Magnetic moments of Co2VMoO8 (C2/m)

The starting structure is that of CoMoO4 (C2/m), with the Co on one of its sites replaced by V, and the Mo on one of its sites replaced by Co.

Method
VASP relaxed the atoms and the lattice in PBE+U, with PBE PAW potentials (O, V_pv, Co, Mo_pv), a 520 eV cutoff, Gaussian smearing of 0.05 eV, U = 3.25 eV on V d, U = 3.32 eV on Co d, U = 4.38 eV on Mo d and 4×4×3 k-points along the computed cell's own vectors. r2SCAN was run once at that geometry, with no U, from the same starting spins. The spins are collinear and spin–orbit coupling is left out, so no moment has an orbital part. An atom's moment is the part within a sphere round it, so the atoms' moments needn't add up to the cell's. In a test, such moments on V to Ni lay typically 0.2 to 0.4 μB from measured ordered moments. In a test, a search of spin orders like the one below ended with antiparallel spins for three in four known antiferromagnets, and with parallel ones for seven in eight ferromagnets.

Computing times, on virtual CPUs of a shared Intel Xeon server
Method | k-points | Work | Runs | Total CPU time
PBE+U (VASP) | 4×4×3 | 1 cell of 24 atoms, relaxed | 29 | 24 h
r2SCAN (VASP) | 4×4×3 | 1 cell of 24 atoms, fixed geometry | 1 | 4.8 h
A total includes any relaxation, mostly from another method's geometry, and further runs for band edges, spin states, other properties or references, whose cells and meshes can differ.

A machine-learned potential finds that the relaxed structure, once disturbed, distorts and gains about 10 meV per atom or more. The PBE+U formation energy is against the pure elements, each relaxed by the same method but with no U on V, Co or Mo. It includes the fitted corrections of Wang et al. (2021) that the Materials Project uses: −0.687 eV for each O, −1.700 eV for each V, −1.638 eV for each Co and −3.202 eV for each Mo. In a test on known compounds, such values lay typically 0.05 eV per atom from measured enthalpies, and over 0.18 in one case of ten. It doesn't show whether the crystal is stable against other compounds.

Structure
The crystal is monoclinic (C2/m). Its 24-atom cell in extended XYZ format, in Å:
24
Lattice="4.7448 -4.3966 -0.0063 4.7448 4.3966 -0.0063 -3.0746 0 7.0951" pbc="T T T"
O -0.284 -1.363 4.139
O 4.038 1.353 1.913
O 0.32 2.902 6.5
O 0.464 0 6.462
O 4.038 -1.353 1.913
O 4.45 0 4.042
O -0.284 1.363 4.139
O 2.377 -1.353 5.169
O 0.32 -2.902 6.5
O 1.965 0 3.041
O 2.377 1.353 5.169
O 5.951 0 0.62
O 6.699 1.363 2.943
O 6.096 2.902 0.583
O 6.699 -1.363 2.943
O 6.096 -2.902 0.583
V 3.208 1.603 3.541
V 3.208 -1.603 3.541
Co 4.238 0 6.128
Co 2.177 0 0.954
Co 4.745 -1.95 -0.006
Co 4.745 1.95 -0.006
Mo 0.713 0 4.652
Mo 5.702 0 2.431

Spin moments in μB, in the same order of atoms:
PBE+U: −0.01 −0.03 −0.01 0.01 −0.03 −0.04 −0.01 −0.03 −0.01 −0.04 −0.03 0.01 −0.01 −0.01 −0.01 −0.01 1.06 1.06 −2.82 −2.82 2.83 2.83 0.04 0.04
r2SCAN: 0.00 −0.02 −0.02 0.02 −0.02 −0.04 0.00 −0.02 −0.02 −0.04 −0.02 0.02 0.00 −0.02 0.00 −0.02 1.04 1.04 −2.74 −2.74 2.71 2.71 0.05 0.05

Results
Net spin moment of the 24-atom cell: PBE+U gives 2.00 μB, r2SCAN gives 2.00 μB
Formation energy: PBE+U gives −1.701 eV/atom
Volume: PBE+U gives 12.33 Å³ per atom

In PBE+U the state given has antiparallel spins that don't cancel, and a gap at the computed k-points. Its spins started with sizes of 3 μB on V and 4 μB on Co. The crystal was first relaxed from a start with parallel spins, and two other patterns of signs were then tried at that geometry. The lower lay 75 meV per atom of Co or V below the first state, so it was relaxed in its turn and is the one given. The first had parallel spins, with a net moment of 18.00 μB for this cell. An order that wasn't tried may lie lower. The relaxation kept the symmetry of the atoms and their starting spins. Any distortions of under 0.02 Å were then averaged out.